MnFePtNi9 (P4mm)

This crystal was derived from Fe2PtNi9 (P4/mmm; itself made from Ni3Fe by substitution) by replacing 50% of the Fe by Mn in an ordered pattern.

Structure relaxed by PBE in the program VASP. Also run on that structure: r2SCAN (VASP). Relaxed separately: the machine-learned potential MACE-MPA-0.

Computing times, on virtual CPUs of a shared server
Method | k-points | One run
PBE (VASP) | 8×8×3 | 3.7 min on 6 CPUs
r2SCAN (VASP) | 8×8×3 | 13 min on 8 CPUs
MACE-MPA-0 | n/a | under 1 s on 1 CPU
One run is the wall time to compute the 12-atom cell from scratch, at fixed geometry with those k-points, plus any analysis of its bands, orbitals and charges, which differs between methods.

The density of states is a broadened average over interpolated bands, and can be 20% or more from the value at the Fermi level itself. The formation energy's elemental references include antiferromagnetic fcc Mn. The spins were started parallel, and another order may lie lower.

Property | PBE | MACE-MPA-0 | r2SCAN
Formation energy (eV/atom) | −0.083 | −0.087 | n/a
Spin moment per atom (μB) | 1.02 | n/a | 1.14
Volume per atom (Å³) | 11.60 | 11.62 | n/a
Bulk modulus (GPa) | n/a | 202 | n/a
Density of states within 0.4 eV of E_F (states/eV per atom) | 1.14 | n/a | 0.84

It has no band gap in PBE, and the states at the Fermi level are mainly Ni d.

At 0 K, MACE-MPA-0 finds no imaginary vibration in a supercell of 48 atoms.

The crystal is tetragonal (P4mm). Its primitive cell in POSCAR format:
MnFePtNi9
1.0
3.5934 0 0
0 3.5934 0
0 0 10.7765
Mn Fe Ni Pt
1 1 9 1
Direct
0 0 0.3373
0 0 0.664
0 0.5 0.1721
0.5 0.5 0.9984
0.5 0 0.1721
0 0.5 0.5036
0.5 0.5 0.3376
0.5 0 0.5036
0 0.5 0.8243
0.5 0.5 0.664
0.5 0 0.8243
0 0 0.9987